Crystal record: CaYPd4Al2 (P-6m2)

This crystal was derived from LaYPd4Al2 (P-6m2) by replacing La by Ca.

The geometry is from r2SCAN (our DFT code, 500 eV cutoff) under symmetry constraints. Values from PBEsol (our DFT code) follow a separate relaxation.

Computing times, on virtual CPUs of a shared AMD EPYC server
Method | k-points | One run
r2SCAN (our DFT code) | 11×11×4 | 77 s on 1 CPU
PBEsol (our DFT code) | 11×11×4 | 50 s on 1 CPU
MGGAC (VASP) | 11×11×4 | not given
One run is the wall time to compute the 8-atom cell from scratch, at fixed geometry with those k-points, plus any analysis of its bands, orbitals and charges, which differs between methods.

The resistivity is only the part that phonons cause in a perfect, ordered crystal, by the Boltzmann equation with harmonic phonons and no thermal expansion. In tests, half of 74 compounds measured 1.1 to 2 times r2SCAN's value, or 1.2 to 2.1 times PBEsol's, in part from their defects. A quarter measured more, carbides often several times as much, and a few about a third less than was computed. The mean over directions is the inverse of the mean conductivity, and is near a polycrystal's value. The density of states is a broadened average over interpolated bands, and can be 20% or more from the value at the Fermi level itself.

The crystal is hexagonal (P-6m2). Its primitive cell in POSCAR format:
CaYPd4Al2
1.0
4.3302 0 0
-2.1651 3.7501 0
0 0 9.4003
Al Y Pd Ca
2 1 4 1
Direct
0.6667 0.3333 0.2541
0.6667 0.3333 0.7459
0.3333 0.6667 0.5
0 0 0.3295
0 0 0.6705
0.3333 0.6667 0.1855
0.3333 0.6667 0.8145
0 0 0

Property | Method and value
Formation energy (eV/atom) | r2SCAN gives −0.889, PBEsol gives −0.852
Volume per atom (Å³) | r2SCAN gives 19.08, PBEsol gives 18.60
Resistivity from phonons at 300 K (mean over directions), in μΩ cm | r2SCAN gives 14.3, PBEsol gives 14.2
Bulk modulus (GPa) | PBEsol gives 86
Density of states at E_F (states/eV per atom) | r2SCAN gives 0.48, PBEsol gives 0.50

It has no band gap in r2SCAN.

At 0 K, r2SCAN finds no imaginary vibration in a supercell of 256 atoms.